Relaxed structures: TmZnSn2

Films of TmZnSn2 with (100) faces were cut to different thicknesses. Each has the bulk's composition, and bare surfaces. The in-plane lattice was held at the bulk's, and all atoms relaxed.

TmZnSn2 (P4/nmm), spin-polarized, relaxed in PBEsol:
{"group": "P4/nmm", "origin": 2, "cell": {"a": 4.358, "c": 9.386}, "sites": [["Sn", "2b", 0.25, 0.75, 0.5], ["Sn", "2c", 0.25, 0.25, 0.189], ["Tm", "2c", 0.25, 0.25, 0.7602], ["Zn", "2a", 0.25, 0.75, 0]]}

TmZnSn2 (P4/nmm), spin-polarized, relaxed in r2SCAN:
{"group": "P4/nmm", "origin": 2, "cell": {"a": 4.367, "c": 9.718}, "sites": [["Sn", "2b", 0.25, 0.75, 0.5], ["Sn", "2c", 0.25, 0.25, 0.1801], ["Tm", "2c", 0.25, 0.25, 0.7554], ["Zn", "2a", 0.25, 0.75, 0]]}

The (100) surface of TmZnSn2 (P4/nmm), 4.4 Å film, spin-polarized, relaxed in PBEsol:
8
Lattice="4.3578 0 0 0 9.3863 0 0 0 15.1787" pbc="T T F"
Zn 2.179 0.115 6.21
Tm 0 7.466 6.259
Sn 0 1.502 6.649
Sn 2.179 5.308 6.92
Sn 0 4.078 8.258
Sn 2.179 7.884 8.53
Tm 2.179 1.92 8.92
Zn 0 9.271 8.968
